Relaxed structures: ZrTaC

Films of ZrTaC with (110) faces were cut to different thicknesses. Each has the bulk's composition, and bare surfaces. Indices refer to the conventional cell of the ordered crystal (C2/m). The in-plane lattice was held at the bulk's, and all atoms relaxed.

ZrTaC (C2/m), relaxed in r2SCAN:
{"group": "C2/m", "cell": {"a": 11.594, "b": 3.203, "c": 5.602, "beta": 117.52}, "sites": [["C", "4i", 0.2472, 0, 0.7331], ["Ta", "4i", 0.1319, 0.5, 0.4732], ["Zr", "4i", 0.1209, 0, 0.9534]]}

ZrTaC (C2/m), relaxed in PBEsol:
{"group": "C2/m", "cell": {"a": 11.491, "b": 3.171, "c": 5.559, "beta": 117.29}, "sites": [["C", "4i", 0.2478, 0, 0.7349], ["Ta", "4i", 0.1313, 0.5, 0.473], ["Zr", "4i", 0.1215, 0, 0.956]]}

ZrTaC (C2/m), relaxed in r2SCAN+SOC:
{"group": "C2/m", "cell": {"a": 11.593, "b": 3.201, "c": 5.6, "beta": 117.51}, "sites": [["C", "4i", 0.2472, 0, 0.7332], ["Ta", "4i", 0.132, 0.5, 0.4729], ["Zr", "4i", 0.121, 0, 0.9537]]}

The (110) surface of ZrTaC (C2/m), 6.1 Å film, relaxed in r2SCAN:
12
Lattice="5.6019 -0.014 0 -2.665 5.3912 0 0 0 18.3214" pbc="T T F"
Zr -1.651 4.118 6.548
C 0.2 3.053 6.906
Ta 1.789 1.802 7.343
Ta 0.951 4.569 8.155
C 2.816 3.417 8.331
Zr -0.903 2.137 8.76
Zr -1.767 5.149 9.562
C 0.116 3.855 9.991
Ta 1.982 2.703 10.167
Ta 3.808 0.079 10.978
C 2.732 4.219 11.416
Zr -1.019 3.168 11.774

The (110) surface of ZrTaC (C2/m), 6.1 Å film, relaxed in PBEsol:
12
Lattice="5.5587 -0.0018 0 -2.6328 5.3477 0 0 0 18.3214" pbc="T T F"
Zr -1.648 4.102 6.577
C 0.194 3.022 6.921
Ta 1.795 1.789 7.358
Ta 0.95 4.543 8.156
C 2.808 3.405 8.348
Zr -0.89 2.124 8.758
Zr -1.743 5.106 9.563
C 0.117 3.822 9.973
Ta 1.976 2.684 10.165
Ta 3.763 0.091 10.963
C 2.732 4.205 11.401
Zr -0.985 3.127 11.744

The (110) surface of ZrTaC (C2/m), 6.1 Å film, relaxed in r2SCAN+SOC:
12
Lattice="5.6003 -0.0139 0 -2.6641 5.3911 0 0 0 18.3214" pbc="T T F"
Zr -1.65 4.121 6.549
C 0.2 3.053 6.904
Ta 1.788 1.802 7.344
Ta 0.952 4.568 8.155
C 2.817 3.417 8.331
Zr -0.904 2.136 8.757
Zr -1.765 5.15 9.564
C 0.115 3.855 9.99
Ta 1.979 2.704 10.166
Ta 3.808 0.079 10.978
C 2.732 4.219 11.417
Zr -1.019 3.165 11.772

The (110) surface of ZrTaC (C2/m), 9.1 Å film, relaxed in r2SCAN:
18
Lattice="5.6019 -0.014 0 -2.665 5.3912 0 0 0 21.3499" pbc="T T F"
Zr -1.701 4.086 6.541
C 0.187 3.07 6.903
Ta 1.772 1.809 7.345
Ta 0.966 4.586 8.102
C 2.779 3.406 8.357
Zr -0.937 2.127 8.728
Zr -1.789 5.139 9.524
C 0.121 3.898 9.912
Ta 1.931 2.703 10.23
Ta 3.663 0.125 11.12
C 2.809 4.321 11.438
Zr -0.883 3.094 11.826
Zr 0.93 0.715 12.622
C 0.15 4.814 12.992
Ta 1.964 3.633 13.248
Ta 3.823 1.02 14.005
C 2.743 5.149 14.447
Zr -0.971 4.147 14.809

The (110) surface of ZrTaC (C2/m), 9.1 Å film, relaxed in PBEsol:
18
Lattice="5.5587 -0.0018 0 -2.6328 5.3477 0 0 0 21.3499" pbc="T T F"
Zr -1.697 4.104 6.582
C 0.179 3.068 6.931
Ta 1.773 1.815 7.367
Ta 0.963 4.584 8.116
C 2.775 3.412 8.376
Zr -0.918 2.131 8.729
Zr -1.768 5.107 9.54
C 0.121 3.872 9.916
Ta 1.927 2.687 10.219
Ta 3.631 0.133 11.131
C 2.804 4.297 11.434
Zr -0.866 3.063 11.81
Zr 0.918 0.692 12.621
C 0.15 4.756 12.974
Ta 1.962 3.584 13.234
Ta 3.785 1.006 13.983
C 2.746 5.1 14.419
Zr -0.937 4.066 14.768

The (110) surface of ZrTaC (C2/m), 9.1 Å film, relaxed in r2SCAN+SOC:
18
Lattice="5.6003 -0.0139 0 -2.6641 5.3911 0 0 0 21.3499" pbc="T T F"
Zr -1.698 4.091 6.542
C 0.186 3.068 6.904
Ta 1.773 1.808 7.346
Ta 0.967 4.584 8.103
C 2.78 3.405 8.357
Zr -0.936 2.127 8.73
Zr -1.787 5.138 9.524
C 0.121 3.897 9.912
Ta 1.931 2.704 10.231
Ta 3.662 0.125 11.119
C 2.808 4.323 11.438
Zr -0.884 3.095 11.826
Zr 0.928 0.716 12.62
C 0.149 4.814 12.993
Ta 1.963 3.635 13.247
Ta 3.821 1.02 14.004
C 2.743 5.151 14.446
Zr -0.973 4.143 14.808

The (110) surface of ZrTaC (C2/m), 12.1 Å film, relaxed in r2SCAN:
24
Lattice="5.6019 -0.014 0 -2.665 5.3912 0 0 0 24.3785" pbc="T T F"
Zr -1.722 4.126 6.511
C 0.168 3.11 6.873
Ta 1.756 1.856 7.309
Ta 0.946 4.622 8.074
C 2.759 3.446 8.33
Zr -0.961 2.169 8.707
Zr -1.806 5.181 9.503
C 0.107 3.938 9.891
Ta 1.919 2.744 10.213
Ta 3.648 0.158 11.098
C 2.785 4.336 11.431
Zr -0.906 3.095 11.783
Zr 0.897 0.694 12.595
C 0.143 4.83 12.948
Ta 1.945 3.618 13.281
Ta 3.674 1.031 14.166
C 2.82 5.229 14.488
Zr -0.868 3.999 14.875
Zr 0.952 1.621 15.672
C 2.833 0.329 16.048
Ta 1.981 4.545 16.305
Ta 3.837 1.919 17.07
C -0.177 0.68 17.506
Zr -0.953 5.055 17.867

The (110) surface of ZrTaC (C2/m), 12.1 Å film, relaxed in PBEsol:
24
Lattice="5.5587 -0.0018 0 -2.6328 5.3477 0 0 0 24.3785" pbc="T T F"
Zr -1.718 4.135 6.568
C 0.157 3.101 6.916
Ta 1.754 1.858 7.351
Ta 0.946 4.615 8.098
C 2.755 3.448 8.365
Zr -0.944 2.17 8.729
Zr -1.785 5.149 9.529
C 0.107 3.917 9.909
Ta 1.911 2.735 10.219
Ta 3.615 0.175 11.108
C 2.779 4.323 11.436
Zr -0.89 3.076 11.783
Zr 0.889 0.687 12.596
C 0.146 4.786 12.942
Ta 1.942 3.586 13.27
Ta 3.646 1.027 14.16
C 2.818 5.192 14.47
Zr -0.849 3.962 14.85
Zr 0.943 1.593 15.65
C 2.803 0.314 16.014
Ta 1.979 4.494 16.28
Ta 3.803 1.904 17.028
C -0.159 0.662 17.462
Zr -0.915 4.976 17.811

The (110) surface of ZrTaC (C2/m), 12.1 Å film, relaxed in r2SCAN+SOC:
24
Lattice="5.6003 -0.0139 0 -2.6641 5.3911 0 0 0 24.3785" pbc="T T F"
Zr -1.713 4.117 6.517
C 0.172 3.095 6.879
Ta 1.761 1.842 7.316
Ta 0.951 4.608 8.079
C 2.762 3.431 8.335
Zr -0.955 2.155 8.713
Zr -1.8 5.169 9.503
C 0.11 3.927 9.896
Ta 1.921 2.736 10.221
Ta 3.65 0.15 11.093
C 2.785 4.332 11.433
Zr -0.906 3.094 11.791
Zr 0.897 0.695 12.588
C 0.142 4.835 12.945
Ta 1.941 3.625 13.285
Ta 3.67 1.04 14.157
C 2.816 5.24 14.483
Zr -0.873 4.012 14.875
Zr 0.945 1.635 15.665
C 2.828 0.344 16.043
Ta 1.975 4.558 16.299
Ta 3.83 1.934 17.062
C -0.181 0.694 17.5
Zr -0.961 5.064 17.861
